Relaxed structures: Cr2AsSb

Films of Cr2AsSb with (100) faces were cut to different thicknesses. Each has the bulk's composition, and bare surfaces. Indices refer to the conventional cell of the ordered crystal (Pmn21). The in-plane lattice was held at the bulk's, and all atoms relaxed.

The (100) surface of Cr2AsSb (Pmn21), 3.6 Å film, spin-polarized, relaxed in PBEsol (VASP):
8
Lattice="5.8153 0 0 0 6.3978 0 0 0 14.8196" pbc="T T F"
Sb 2.908 0.001 5.907
As 0 3.198 6.358
Cr 1.448 1.599 7.411
Cr 4.367 1.599 7.411
Cr 1.448 4.798 7.409
Cr 4.367 4.798 7.409
As 0 6.397 8.462
Sb 2.908 3.2 8.913

The (100) surface of Cr2AsSb (Pmn21), 5.5 Å film, spin-polarized, relaxed in PBEsol (VASP):
12
Lattice="5.8153 0 0 0 6.3978 0 0 0 16.6393" pbc="T T F"
Sb 3.089 0.539 6.287
As 0.182 2.767 6.613
Cr 4.414 4.623 6.597
Cr 1.364 4.972 6.569
Cr 1.434 1.342 8.32
Cr 4.481 1.711 8.32
Sb 2.729 3.628 8.32
As 5.658 5.904 8.32
As 0.182 2.767 10.026
Cr 4.414 4.623 10.043
Cr 1.364 4.972 10.07
Sb 3.089 0.539 10.352

The (100) surface of Cr2AsSb (Pmn21), 7.3 Å film, spin-polarized, relaxed in PBEsol (VASP):
16
Lattice="5.8153 0 0 0 6.3978 0 0 0 18.4589" pbc="T T F"
Sb 2.908 0.518 6.079
As 0 2.849 6.504
Cr 1.394 4.849 6.728
Cr 4.421 4.849 6.728
Cr 1.373 1.516 8.055
Cr 4.442 1.516 8.055
Sb 2.908 3.65 8.46
As 0 5.843 8.477
Sb 2.908 0.451 9.999
As 0 2.645 9.982
Cr 1.373 4.715 10.404
Cr 4.442 4.715 10.404
Cr 1.394 1.65 11.731
Cr 4.421 1.65 11.731
As 0 6.048 11.955
Sb 2.908 3.717 12.38
